Relaxed structures: C7H16F3NO3S

Hydrostatic pressure was applied to C7H16F3NO3S. The atoms and the lattice relaxed at each pressure.

C7H16F3NO3S (P-1), relaxed in HSE06+D3 (VASP):
{"group": "P-1", "cell": {"a": 7.682, "b": 8.615, "c": 8.814, "alpha": 90.88, "beta": 93.19, "gamma": 90.27}, "sites": [["C", "2i", 0.1191, 0.2535, 0.23], ["C", "2i", 0.217, 0.7969, 0.3852], ["C", "2i", 0.2203, 0.3969, 0.747], ["C", "2i", 0.2551, 0.7465, 0.1061], ["C", "2i", 0.2785, 0.1169, 0.813], ["C", "2i", 0.3378, 0.8077, 0.2552], ["C", "2i", 0.3537, 0.2793, 0.8043], ["F", "2i", 0.0101, 0.2841, 0.3395], ["F", "2i", 0.0808, 0.1107, 0.1742], ["F", "2i", 0.087, 0.3549, 0.1177], ["H", "2i", 0.1004, 0.8653, 0.3598], ["H", "2i", 0.1123, 0.4003, 0.8217], ["H", "2i", 0.1343, 0.8091, 0.0811], ["H", "2i", 0.1682, 0.3666, 0.6326], ["H", "2i", 0.1705, 0.1186, 0.8879], ["H", "2i", 0.1773, 0.677, 0.4026], ["H", "2i", 0.2229, 0.6233, 0.113], ["H", "2i", 0.2293, 0.0745, 0.7012], ["H", "2i", 0.2764, 0.5135, 0.7449], ["H", "2i", 0.2794, 0.843, 0.4907], ["H", "2i", 0.3375, 0.7628, 0.0109], ["H", "2i", 0.3737, 0.0342, 0.8589], ["H", "2i", 0.378, 0.928, 0.2436], ["H", "2i", 0.408, 0.3165, 0.9158], ["H", "2i", 0.4523, 0.2362, 0.5959], ["H", "2i", 0.4638, 0.6062, 0.3187], ["N", "2i", 0.4997, 0.7197, 0.3003], ["O", "2i", 0.3594, 0.155, 0.4203], ["O", "2i", 0.3633, 0.4252, 0.3558], ["O", "2i", 0.4436, 0.2302, 0.1708], ["S", "2i", 0.348, 0.2673, 0.3009]]}

C7H16F3NO3S (P-1), relaxed in rVV10 (our DFT code):
{"group": "P-1", "cell": {"a": 7.656, "b": 8.594, "c": 8.842, "alpha": 89.45, "beta": 86.95, "gamma": 89.69}, "sites": [["C", "2i", 0.1162, 0.2528, 0.7734], ["C", "2i", 0.2104, 0.802, 0.6137], ["C", "2i", 0.2189, 0.3976, 0.251], ["C", "2i", 0.2481, 0.7468, 0.8938], ["C", "2i", 0.2784, 0.1122, 0.1884], ["C", "2i", 0.331, 0.8113, 0.7457], ["C", "2i", 0.3532, 0.2763, 0.1944], ["F", "2i", 0.0024, 0.2786, 0.6636], ["F", "2i", 0.0827, 0.3584, 0.8853], ["F", "2i", 0.0843, 0.1084, 0.8335], ["H", "2i", 0.092, 0.8713, 0.6393], ["H", "2i", 0.1094, 0.4004, 0.1762], ["H", "2i", 0.1255, 0.8098, 0.9199], ["H", "2i", 0.1673, 0.37, 0.3664], ["H", "2i", 0.1699, 0.1121, 0.1123], ["H", "2i", 0.1715, 0.6812, 0.5947], ["H", "2i", 0.2167, 0.6228, 0.8835], ["H", "2i", 0.228, 0.0737, 0.3014], ["H", "2i", 0.2742, 0.8489, 0.5091], ["H", "2i", 0.2763, 0.5146, 0.2511], ["H", "2i", 0.3312, 0.7611, 0.9898], ["H", "2i", 0.3715, 0.9321, 0.7595], ["H", "2i", 0.3752, 0.0265, 0.1456], ["H", "2i", 0.4082, 0.3106, 0.0821], ["H", "2i", 0.4551, 0.2336, 0.4046], ["H", "2i", 0.4617, 0.6068, 0.681], ["N", "2i", 0.4971, 0.7218, 0.6997], ["O", "2i", 0.3558, 0.4294, 0.6349], ["O", "2i", 0.3633, 0.1487, 0.5797], ["O", "2i", 0.4517, 0.2406, 0.83], ["S", "2i", 0.3492, 0.2696, 0.6974]]}

C7H16F3NO3S (P-1), at 0.5 GPa, relaxed in HSE06+D3 (VASP):
{"group": "P-1", "cell": {"a": 7.584, "b": 8.456, "c": 8.688, "alpha": 90.37, "beta": 93.0, "gamma": 90.45}, "sites": [["C", "2i", 0.1161, 0.2514, 0.2362], ["C", "2i", 0.2137, 0.7912, 0.3815], ["C", "2i", 0.2178, 0.4022, 0.7516], ["C", "2i", 0.2524, 0.7428, 0.0984], ["C", "2i", 0.2788, 0.1187, 0.8277], ["C", "2i", 0.3352, 0.8051, 0.249], ["C", "2i", 0.3531, 0.2843, 0.813], ["F", "2i", 0.006, 0.2871, 0.3461], ["F", "2i", 0.0734, 0.1065, 0.1817], ["F", "2i", 0.0887, 0.3539, 0.1202], ["H", "2i", 0.0953, 0.8605, 0.3573], ["H", "2i", 0.1086, 0.4068, 0.8278], ["H", "2i", 0.1295, 0.8056, 0.0739], ["H", "2i", 0.1649, 0.3687, 0.6367], ["H", "2i", 0.1685, 0.1212, 0.9028], ["H", "2i", 0.1744, 0.6685, 0.3984], ["H", "2i", 0.2212, 0.617, 0.1055], ["H", "2i", 0.231, 0.072, 0.7156], ["H", "2i", 0.2745, 0.5208, 0.7458], ["H", "2i", 0.2772, 0.8369, 0.4884], ["H", "2i", 0.3355, 0.7615, 0.0015], ["H", "2i", 0.3751, 0.9279, 0.2366], ["H", "2i", 0.3757, 0.0369, 0.8775], ["H", "2i", 0.4088, 0.3248, 0.9245], ["H", "2i", 0.4503, 0.2348, 0.6023], ["H", "2i", 0.464, 0.6019, 0.3178], ["N", "2i", 0.4997, 0.717, 0.2947], ["O", "2i", 0.3545, 0.1459, 0.4307], ["O", "2i", 0.3655, 0.421, 0.3642], ["O", "2i", 0.4447, 0.2222, 0.1782], ["S", "2i", 0.3471, 0.2608, 0.3091]]}

C7H16F3NO3S (P-1), at 0.5 GPa, relaxed in r2SCAN+D3(BJ) (our DFT code):
{"group": "P-1", "cell": {"a": 7.573, "b": 8.467, "c": 8.673, "alpha": 89.77, "beta": 86.58, "gamma": 89.62}, "sites": [["C", "2i", 0.1135, 0.7518, 0.766], ["C", "2i", 0.2152, 0.2116, 0.6157], ["C", "2i", 0.2164, 0.5962, 0.2508], ["C", "2i", 0.2507, 0.2551, 0.9003], ["C", "2i", 0.2812, 0.8784, 0.1682], ["C", "2i", 0.3352, 0.1951, 0.749], ["C", "2i", 0.3537, 0.7126, 0.1863], ["F", "2i", 0.0035, 0.7161, 0.657], ["F", "2i", 0.0706, 0.8961, 0.8198], ["F", "2i", 0.0873, 0.6487, 0.883], ["H", "2i", 0.096, 0.1423, 0.6392], ["H", "2i", 0.1063, 0.5926, 0.1761], ["H", "2i", 0.1269, 0.1928, 0.924], ["H", "2i", 0.1654, 0.6309, 0.3661], ["H", "2i", 0.1713, 0.8755, 0.0932], ["H", "2i", 0.1768, 0.3347, 0.5998], ["H", "2i", 0.2206, 0.381, 0.8932], ["H", "2i", 0.2333, 0.9261, 0.2799], ["H", "2i", 0.2721, 0.4774, 0.2578], ["H", "2i", 0.2803, 0.1678, 0.5087], ["H", "2i", 0.3328, 0.2345, 0.9974], ["H", "2i", 0.3764, 0.0725, 0.7603], ["H", "2i", 0.3798, 0.9587, 0.1165], ["H", "2i", 0.4116, 0.6704, 0.076], ["H", "2i", 0.4468, 0.7618, 0.3985], ["H", "2i", 0.4641, 0.4005, 0.6804], ["N", "2i", 0.4994, 0.7144, 0.2961], ["O", "2i", 0.3509, 0.8612, 0.5666], ["O", "2i", 0.3654, 0.5831, 0.6341], ["O", "2i", 0.4449, 0.783, 0.8216], ["S", "2i", 0.3457, 0.7444, 0.6901]]}

C7H16F3NO3S (P-1), at 0.5 GPa, relaxed in r2SCAN+rVV10 (our DFT code):
{"group": "P-1", "cell": {"a": 7.555, "b": 8.435, "c": 8.642, "alpha": 90.07, "beta": 93.35, "gamma": 90.27}, "sites": [["C", "2i", 0.1128, 0.2485, 0.2341], ["C", "2i", 0.2137, 0.7895, 0.3837], ["C", "2i", 0.216, 0.4044, 0.7501], ["C", "2i", 0.25, 0.7443, 0.098], ["C", "2i", 0.2808, 0.121, 0.8319], ["C", "2i", 0.3344, 0.8054, 0.2499], ["C", "2i", 0.3534, 0.2875, 0.8147], ["F", "2i", 0.0025, 0.2855, 0.3435], ["F", "2i", 0.0696, 0.1035, 0.18], ["F", "2i", 0.0875, 0.3516, 0.1167], ["H", "2i", 0.094, 0.8591, 0.3602], ["H", "2i", 0.1055, 0.4088, 0.8253], ["H", "2i", 0.1257, 0.8068, 0.074], ["H", "2i", 0.1646, 0.3692, 0.6343], ["H", "2i", 0.17, 0.1239, 0.9069], ["H", "2i", 0.1753, 0.6658, 0.3993], ["H", "2i", 0.2199, 0.6177, 0.1053], ["H", "2i", 0.2332, 0.0732, 0.7193], ["H", "2i", 0.2721, 0.5236, 0.743], ["H", "2i", 0.2787, 0.8337, 0.4913], ["H", "2i", 0.3326, 0.7643, 0.0005], ["H", "2i", 0.3755, 0.9285, 0.2385], ["H", "2i", 0.3795, 0.0401, 0.8837], ["H", "2i", 0.4111, 0.3298, 0.9258], ["H", "2i", 0.4474, 0.2373, 0.6018], ["H", "2i", 0.4636, 0.5994, 0.3187], ["N", "2i", 0.4999, 0.2853, 0.7048], ["O", "2i", 0.3498, 0.1381, 0.4341], ["O", "2i", 0.3656, 0.4172, 0.3675], ["O", "2i", 0.4451, 0.2158, 0.1785], ["S", "2i", 0.3454, 0.2553, 0.3106]]}

C7H16F3NO3S (P-1), at 1 GPa, relaxed in HSE06+D3 (VASP):
{"group": "P-1", "cell": {"a": 7.518, "b": 8.36, "c": 8.613, "alpha": 90.6, "beta": 92.74, "gamma": 90.41}, "sites": [["C", "2i", 0.1156, 0.2508, 0.2394], ["C", "2i", 0.2094, 0.7897, 0.3785], ["C", "2i", 0.2175, 0.4055, 0.7557], ["C", "2i", 0.25, 0.741, 0.0925], ["C", "2i", 0.2788, 0.1193, 0.834], ["C", "2i", 0.3322, 0.8043, 0.2447], ["C", "2i", 0.3534, 0.2866, 0.8182], ["F", "2i", 0.004, 0.2892, 0.3496], ["F", "2i", 0.0706, 0.1047, 0.1843], ["F", "2i", 0.0917, 0.3543, 0.1223], ["H", "2i", 0.0897, 0.8593, 0.3551], ["H", "2i", 0.1065, 0.4105, 0.8319], ["H", "2i", 0.1256, 0.8036, 0.0684], ["H", "2i", 0.1654, 0.3712, 0.6396], ["H", "2i", 0.1666, 0.1224, 0.9089], ["H", "2i", 0.1705, 0.6654, 0.3948], ["H", "2i", 0.2198, 0.6136, 0.0988], ["H", "2i", 0.2324, 0.0705, 0.7211], ["H", "2i", 0.2732, 0.8356, 0.4863], ["H", "2i", 0.2748, 0.5253, 0.7499], ["H", "2i", 0.334, 0.761, 0.995], ["H", "2i", 0.3719, 0.9286, 0.2323], ["H", "2i", 0.3765, 0.0376, 0.8855], ["H", "2i", 0.4094, 0.3288, 0.9304], ["H", "2i", 0.4511, 0.2332, 0.6064], ["H", "2i", 0.4627, 0.6002, 0.3163], ["N", "2i", 0.4983, 0.7161, 0.2908], ["O", "2i", 0.3521, 0.1416, 0.4363], ["O", "2i", 0.3672, 0.4198, 0.3708], ["O", "2i", 0.4475, 0.2184, 0.1827], ["S", "2i", 0.3476, 0.2579, 0.3144]]}

C7H16F3NO3S (P-1), at 1 GPa, relaxed in r2SCAN+D3(BJ) (our DFT code):
{"group": "P-1", "cell": {"a": 7.493, "b": 8.357, "c": 8.582, "alpha": 90.1, "beta": 93.13, "gamma": 90.36}, "sites": [["C", "2i", 0.1135, 0.2471, 0.2379], ["C", "2i", 0.2099, 0.786, 0.3808], ["C", "2i", 0.2159, 0.4074, 0.7549], ["C", "2i", 0.2472, 0.7414, 0.093], ["C", "2i", 0.2809, 0.1217, 0.8379], ["C", "2i", 0.3313, 0.8033, 0.2458], ["C", "2i", 0.3539, 0.2897, 0.82], ["F", "2i", 0.0017, 0.286, 0.3472], ["F", "2i", 0.0683, 0.1012, 0.1835], ["F", "2i", 0.091, 0.351, 0.1195], ["H", "2i", 0.0889, 0.8553, 0.358], ["H", "2i", 0.104, 0.4117, 0.8303], ["H", "2i", 0.1216, 0.8035, 0.0696], ["H", "2i", 0.165, 0.3719, 0.6384], ["H", "2i", 0.1686, 0.1244, 0.9127], ["H", "2i", 0.1724, 0.6611, 0.3964], ["H", "2i", 0.218, 0.6137, 0.1], ["H", "2i", 0.2345, 0.0726, 0.7247], ["H", "2i", 0.2726, 0.5275, 0.748], ["H", "2i", 0.2753, 0.8308, 0.4888], ["H", "2i", 0.3302, 0.7627, 0.9949], ["H", "2i", 0.3719, 0.9277, 0.2341], ["H", "2i", 0.3802, 0.041, 0.8906], ["H", "2i", 0.4121, 0.3328, 0.9314], ["H", "2i", 0.4481, 0.2365, 0.6063], ["H", "2i", 0.463, 0.5971, 0.3172], ["N", "2i", 0.4988, 0.7132, 0.2912], ["O", "2i", 0.3495, 0.1338, 0.4397], ["O", "2i", 0.3677, 0.4154, 0.3739], ["O", "2i", 0.449, 0.213, 0.1835], ["S", "2i", 0.3471, 0.2524, 0.3159]]}

C7H16F3NO3S (P-1), at 2 GPa, relaxed in HSE06+D3 (VASP):
{"group": "P-1", "cell": {"a": 7.384, "b": 8.208, "c": 8.497, "alpha": 90.5, "beta": 92.5, "gamma": 90.44}, "sites": [["C", "2i", 0.1143, 0.2512, 0.2445], ["C", "2i", 0.2016, 0.7865, 0.3757], ["C", "2i", 0.2182, 0.4098, 0.7629], ["C", "2i", 0.2423, 0.7415, 0.0851], ["C", "2i", 0.2807, 0.1186, 0.8442], ["C", "2i", 0.3256, 0.8043, 0.2393], ["C", "2i", 0.356, 0.2891, 0.827], ["F", "2i", 0.0001, 0.7051, 0.6459], ["F", "2i", 0.0647, 0.1031, 0.1901], ["F", "2i", 0.0962, 0.3556, 0.1243], ["H", "2i", 0.0794, 0.8576, 0.3554], ["H", "2i", 0.1042, 0.415, 0.8391], ["H", "2i", 0.1147, 0.8039, 0.0628], ["H", "2i", 0.1627, 0.6594, 0.3903], ["H", "2i", 0.1659, 0.1207, 0.9196], ["H", "2i", 0.1667, 0.3749, 0.6452], ["H", "2i", 0.2136, 0.6113, 0.0899], ["H", "2i", 0.235, 0.0683, 0.7299], ["H", "2i", 0.2678, 0.8306, 0.4851], ["H", "2i", 0.2768, 0.5318, 0.7565], ["H", "2i", 0.3268, 0.7647, 0.9859], ["H", "2i", 0.3658, 0.931, 0.2276], ["H", "2i", 0.3807, 0.0365, 0.8967], ["H", "2i", 0.4135, 0.3327, 0.9399], ["H", "2i", 0.4527, 0.2315, 0.613], ["H", "2i", 0.4592, 0.5974, 0.3136], ["N", "2i", 0.4945, 0.715, 0.2846], ["O", "2i", 0.3478, 0.1348, 0.4459], ["O", "2i", 0.369, 0.4184, 0.382], ["O", "2i", 0.453, 0.2146, 0.1913], ["S", "2i", 0.3483, 0.2543, 0.3233]]}

C7H16F3NO3S (P-1), at 2 GPa, relaxed in rVV10 (our DFT code):
{"group": "P-1", "cell": {"a": 7.366, "b": 8.18, "c": 8.557, "alpha": 87.94, "beta": 88.28, "gamma": 89.83}, "sites": [["C", "2i", 0.1107, 0.2528, 0.7591], ["C", "2i", 0.187, 0.7963, 0.6252], ["C", "2i", 0.2217, 0.4085, 0.2318], ["C", "2i", 0.2347, 0.7422, 0.9159], ["C", "2i", 0.2852, 0.1128, 0.1594], ["C", "2i", 0.3145, 0.8102, 0.7613], ["C", "2i", 0.36, 0.2851, 0.1717], ["F", "2i", 0.0129, 0.7046, 0.3486], ["F", "2i", 0.0678, 0.1008, 0.8189], ["F", "2i", 0.0956, 0.3588, 0.8783], ["H", "2i", 0.0635, 0.8682, 0.646], ["H", "2i", 0.1042, 0.8025, 0.938], ["H", "2i", 0.1045, 0.4117, 0.1566], ["H", "2i", 0.1481, 0.6685, 0.6114], ["H", "2i", 0.1685, 0.1154, 0.0834], ["H", "2i", 0.1742, 0.3762, 0.3516], ["H", "2i", 0.2098, 0.6104, 0.9115], ["H", "2i", 0.2404, 0.0627, 0.2751], ["H", "2i", 0.2518, 0.8431, 0.5156], ["H", "2i", 0.2805, 0.5317, 0.2312], ["H", "2i", 0.3211, 0.7645, 0.0148], ["H", "2i", 0.355, 0.9375, 0.7725], ["H", "2i", 0.3861, 0.0288, 0.1101], ["H", "2i", 0.4172, 0.3283, 0.058], ["H", "2i", 0.4509, 0.6015, 0.6875], ["H", "2i", 0.4623, 0.2243, 0.3879], ["N", "2i", 0.4862, 0.7201, 0.7156], ["O", "2i", 0.3498, 0.1346, 0.5566], ["O", "2i", 0.3551, 0.4296, 0.6048], ["O", "2i", 0.4616, 0.2304, 0.8085], ["S", "2i", 0.3471, 0.2622, 0.674]]}

C7H16F3NO3S (P-1), at 2 GPa, relaxed in r2SCAN+D3(BJ) (our DFT code):
{"group": "P-1", "cell": {"a": 7.358, "b": 8.187, "c": 8.463, "alpha": 90.49, "beta": 92.59, "gamma": 90.41}, "sites": [["C", "2i", 0.113, 0.2494, 0.244], ["C", "2i", 0.1989, 0.7832, 0.3762], ["C", "2i", 0.2184, 0.4115, 0.7646], ["C", "2i", 0.2392, 0.7428, 0.0837], ["C", "2i", 0.2849, 0.1207, 0.85], ["C", "2i", 0.3228, 0.804, 0.2395], ["C", "2i", 0.3581, 0.2922, 0.8307], ["F", "2i", 0.002, 0.7034, 0.6479], ["F", "2i", 0.0616, 0.1011, 0.1908], ["F", "2i", 0.0988, 0.3529, 0.1222], ["H", "2i", 0.0762, 0.8548, 0.3569], ["H", "2i", 0.1032, 0.416, 0.84], ["H", "2i", 0.1097, 0.8034, 0.0631], ["H", "2i", 0.1601, 0.6554, 0.3882], ["H", "2i", 0.1689, 0.3746, 0.6463], ["H", "2i", 0.169, 0.123, 0.9248], ["H", "2i", 0.2133, 0.6117, 0.0867], ["H", "2i", 0.241, 0.0684, 0.7355], ["H", "2i", 0.2659, 0.8253, 0.4866], ["H", "2i", 0.2763, 0.534, 0.7578], ["H", "2i", 0.323, 0.7692, 0.9843], ["H", "2i", 0.3639, 0.931, 0.2299], ["H", "2i", 0.3863, 0.0406, 0.9046], ["H", "2i", 0.4175, 0.3378, 0.9429], ["H", "2i", 0.452, 0.2337, 0.6143], ["H", "2i", 0.4571, 0.5948, 0.313], ["N", "2i", 0.4929, 0.7126, 0.2835], ["O", "2i", 0.3441, 0.1283, 0.45], ["O", "2i", 0.3701, 0.4156, 0.3873], ["O", "2i", 0.4556, 0.2095, 0.1934], ["S", "2i", 0.348, 0.2499, 0.3263]]}

C7H16F3NO3S (P-1), at 2 GPa, relaxed in r2SCAN+rVV10 (our DFT code):
{"group": "P-1", "cell": {"a": 7.35, "b": 8.162, "c": 8.44, "alpha": 90.59, "beta": 92.57, "gamma": 90.32}, "sites": [["C", "2i", 0.1133, 0.2495, 0.2447], ["C", "2i", 0.1983, 0.783, 0.3757], ["C", "2i", 0.218, 0.4123, 0.7647], ["C", "2i", 0.239, 0.7416, 0.0823], ["C", "2i", 0.284, 0.1205, 0.8502], ["C", "2i", 0.3225, 0.8039, 0.2384], ["C", "2i", 0.3576, 0.2925, 0.8313], ["F", "2i", 0.0012, 0.7021, 0.6466], ["F", "2i", 0.061, 0.1007, 0.1916], ["F", "2i", 0.0996, 0.353, 0.1223], ["H", "2i", 0.0747, 0.8543, 0.3563], ["H", "2i", 0.1023, 0.4173, 0.8403], ["H", "2i", 0.1095, 0.8031, 0.061], ["H", "2i", 0.1603, 0.6545, 0.3877], ["H", "2i", 0.1676, 0.1229, 0.925], ["H", "2i", 0.1685, 0.3751, 0.6458], ["H", "2i", 0.2123, 0.6101, 0.0864], ["H", "2i", 0.2403, 0.0683, 0.7349], ["H", "2i", 0.2652, 0.8257, 0.4866], ["H", "2i", 0.2763, 0.5352, 0.7577], ["H", "2i", 0.3233, 0.7667, 0.9825], ["H", "2i", 0.3632, 0.9315, 0.2284], ["H", "2i", 0.3854, 0.0397, 0.9049], ["H", "2i", 0.4166, 0.3383, 0.9442], ["H", "2i", 0.4522, 0.2331, 0.6146], ["H", "2i", 0.4576, 0.5944, 0.3129], ["N", "2i", 0.493, 0.7126, 0.2829], ["O", "2i", 0.3446, 0.1267, 0.4504], ["O", "2i", 0.3712, 0.4152, 0.3886], ["O", "2i", 0.4559, 0.2086, 0.193], ["S", "2i", 0.3485, 0.2491, 0.3267]]}
